Crystal record: Ce3P4 (R-3m)

This crystal was built from Th3N4 (R-3m) by replacing N by P, then replacing Th by Ce.

The geometry is from PBEsol (our DFT code, 420 eV cutoff) under symmetry constraints. Single-point runs followed with the hybrid HSE06 (VASP).

Computing times, on virtual CPUs of a shared AMD EPYC server
Method | k-points | One run
PBEsol (our DFT code) | 9×9×9 | 61 s on 1 CPU
HSE06 (VASP) | 5×5×5 | not given
One run is the wall time to compute the 7-atom cell from scratch, at fixed geometry with those k-points, plus any analysis of its bands, orbitals and charges, which differs between methods.

The formation energy's elemental references include orthorhombic P. A review of the runs doubts the band gap from HSE06 (VASP), as the k-points may have missed a band edge, or a crossing of bands.

data_Ce3P4
_symmetry_space_group_name_H-M 'R-3m'
_symmetry_Int_Tables_number 166
_cell_length_a 4.542
_cell_length_b 4.542
_cell_length_c 26.544
_cell_angle_alpha 90
_cell_angle_beta 90
_cell_angle_gamma 120
loop_
_atom_site_label
_atom_site_fract_x
_atom_site_fract_y
_atom_site_fract_z
P1 0 0 0.1258
P2 0 0 0.3778
Ce1 0 0 0
Ce2 0 0 0.229

At 0 K, PBEsol finds no imaginary vibration at the zone centre.

Property | Method and value
Band gap (eV) | PBEsol gives 0.11, HSE06 gives 0.41
Formation energy (eV/atom) | PBEsol gives −1.072
Volume per atom (Å³) | PBEsol gives 22.58
Bulk modulus (GPa) | PBEsol gives 72
Shear modulus (GPa) | PBEsol gives 20
Debye temperature from elasticity (K) | PBEsol gives 223
Highest TO phonon at Γ (cm⁻¹) | PBEsol gives 278

r2SCAN in our DFT code has no result, as it relaxes the parent to another structure. OFR2 in the program VASP has no result, as it relaxes the parent to another structure.